Relaxed structures: Ag5Cu3

In Ag5Cu3, every Cu atom was replaced by Li, Zn or Au. Each began in the structure of Ag5Cu3, and the atoms and the lattice relaxed within its symmetry.

Ag5Cu3 (P4/mmm), relaxed in r2SCAN (VASP):
{"group": "P4/mmm", "cell": {"a": 2.872, "c": 14.68}, "sites": [["Ag", "1b", 0, 0, 0.5], ["Ag", "2g", 0, 0, 0.2153], ["Ag", "2h", 0.5, 0.5, 0.3578], ["Cu", "1a", 0, 0, 0], ["Cu", "2h", 0.5, 0.5, 0.0949]]}

Ag5Cu3 (P4/mmm), relaxed in PBEsol (VASP):
{"group": "P4/mmm", "cell": {"a": 2.831, "c": 14.642}, "sites": [["Ag", "1b", 0, 0, 0.5], ["Ag", "2g", 0, 0, 0.2179], ["Ag", "2h", 0.5, 0.5, 0.3591], ["Cu", "1a", 0, 0, 0], ["Cu", "2h", 0.5, 0.5, 0.0971]]}

Ag5Cu3 (P4/mmm), relaxed in SOGGA11 (VASP):
{"group": "P4/mmm", "cell": {"a": 2.923, "c": 15.253}, "sites": [["Ag", "1b", 0, 0, 0.5], ["Ag", "2g", 0, 0, 0.2178], ["Ag", "2h", 0.5, 0.5, 0.3592], ["Cu", "1a", 0, 0, 0], ["Cu", "2h", 0.5, 0.5, 0.0979]]}

Ag5Li3 (P4/mmm), relaxed in PBEsol (VASP):
{"group": "P4/mmm", "cell": {"a": 2.862, "c": 16.544}, "sites": [["Ag", "1b", 0, 0, 0.5], ["Ag", "2g", 0, 0, 0.2537], ["Ag", "2h", 0.5, 0.5, 0.3772], ["Li", "1a", 0, 0, 0], ["Li", "2h", 0.5, 0.5, 0.1415]]}

Ag5Zn3 (P4/mmm), relaxed in PBEsol (VASP):
{"group": "P4/mmm", "cell": {"a": 2.832, "c": 15.602}, "sites": [["Ag", "1b", 0, 0, 0.5], ["Ag", "2g", 0, 0, 0.2341], ["Ag", "2h", 0.5, 0.5, 0.3678], ["Zn", "1a", 0, 0, 0], ["Zn", "2h", 0.5, 0.5, 0.1139]]}

Ag5Zn3 (P4/mmm), relaxed in SOGGA11 (VASP):
{"group": "P4/mmm", "cell": {"a": 2.93, "c": 16.297}, "sites": [["Ag", "1b", 0, 0, 0.5], ["Ag", "2g", 0, 0, 0.2357], ["Ag", "2h", 0.5, 0.5, 0.3687], ["Zn", "1a", 0, 0, 0], ["Zn", "2h", 0.5, 0.5, 0.1158]]}

Ag5Au3 (P4/mmm), relaxed in PBEsol (VASP):
{"group": "P4/mmm", "cell": {"a": 2.852, "c": 16.473}, "sites": [["Ag", "1b", 0, 0, 0.5], ["Ag", "2g", 0, 0, 0.2517], ["Ag", "2h", 0.5, 0.5, 0.3758], ["Au", "1a", 0, 0, 0], ["Au", "2h", 0.5, 0.5, 0.1269]]}

Ag5Au3 (P4/mmm), relaxed in SOGGA11 (VASP):
{"group": "P4/mmm", "cell": {"a": 2.918, "c": 16.921}, "sites": [["Ag", "1b", 0, 0, 0.5], ["Ag", "2g", 0, 0, 0.245], ["Ag", "2h", 0.5, 0.5, 0.3725], ["Au", "1a", 0, 0, 0], ["Au", "2h", 0.5, 0.5, 0.1217]]}

Ag5Au3 (P4/mmm), held on the lattice of Ag5Cu3, relaxed in r2SCAN (VASP):
{"group": "P4/mmm", "cell": {"a": 2.873, "c": 14.673}, "sites": [["Ag", "1b", 0, 0, 0.5], ["Ag", "2g", 0, 0, 0.2549], ["Ag", "2h", 0.5, 0.5, 0.3775], ["Au", "1a", 0, 0, 0], ["Au", "2h", 0.5, 0.5, 0.1293]]}

Ag5Au3 (P4/mmm), held on the lattice of Ag5Cu3, relaxed in PBEsol (VASP):
{"group": "P4/mmm", "cell": {"a": 2.831, "c": 14.642}, "sites": [["Ag", "1b", 0, 0, 0.5], ["Ag", "2g", 0, 0, 0.2553], ["Ag", "2h", 0.5, 0.5, 0.3777], ["Au", "1a", 0, 0, 0], ["Au", "2h", 0.5, 0.5, 0.1296]]}

Ag5Au3 (P4/mmm), held on the lattice of Ag5Cu3, relaxed in SOGGA11 (VASP):
{"group": "P4/mmm", "cell": {"a": 2.923, "c": 15.247}, "sites": [["Ag", "1b", 0, 0, 0.5], ["Ag", "2g", 0, 0, 0.2487], ["Ag", "2h", 0.5, 0.5, 0.3744], ["Au", "1a", 0, 0, 0], ["Au", "2h", 0.5, 0.5, 0.1243]]}
